Crystal record: Zn2HgSn (Cm)

Zn2HgSn was built from In3Sn (C2/m) by replacing In by Pb, then replacing 33.3% of the Pb by Hg in an ordered pattern, then replacing Pb by Zn.

The geometry is from PBEsol (420 eV cutoff) under symmetry constraints. Values from the machine-learned potential MACE-MPA-0 follow a separate relaxation.

Computing times, on virtual CPUs of a shared Intel Xeon (Granite Rapids) server
Method | k-points | One run
PBEsol | 12×12×3 | 78 s on 1 CPU
MACE-MPA-0 | n/a | under 1 s on 1 CPU
One run is the wall time to compute the 4-atom cell from scratch, at fixed geometry with those k-points, plus any analysis of its bands, orbitals and charges, which differs between methods.

The cell's proportions changed by 23% as it relaxed. A machine-learned potential finds that this structure, once disturbed, distorts and gains at least 45 meV per atom. The density of states is a broadened average over interpolated bands, and can be 20% or more from the value at the Fermi level itself. In a related crystal, the mean Fermi velocity still moved on a denser k-mesh. The Fermi velocity is from interpolated bands, which at times puts it 10 to 20% too low.

data_Zn2HgSn
_symmetry_space_group_name_H-M 'Cm'
_symmetry_Int_Tables_number 8
_cell_length_a 5.868
_cell_length_b 3.249
_cell_length_c 8.684
_cell_angle_alpha 90
_cell_angle_beta 104.05
_cell_angle_gamma 90
loop_
_atom_site_label
_atom_site_fract_x
_atom_site_fract_y
_atom_site_fract_z
Hg1 0.245 0 0.7223
Zn1 0.4996 0 0.4825
Zn2 0.7577 0 0.2768
Sn1 0.9977 0 0.0185

At 0 K, MACE-MPA-0 finds it unstable, with imaginary vibration in a supercell of 64 atoms (down to 43i cm⁻¹). In PBEsol it is unstable against its elements.

Property | PBEsol | MACE-MPA-0
Formation energy (eV/atom) | 0.096 | 0.115
Volume per atom (Å³) | 20.07 | 21.68
Bulk modulus (GPa) | n/a | 44
Density of states at E_F (states/eV per atom) | 0.33 | n/a
Mean Fermi velocity (10⁵ m/s) | 9.6 | n/a

It has no band gap in PBEsol.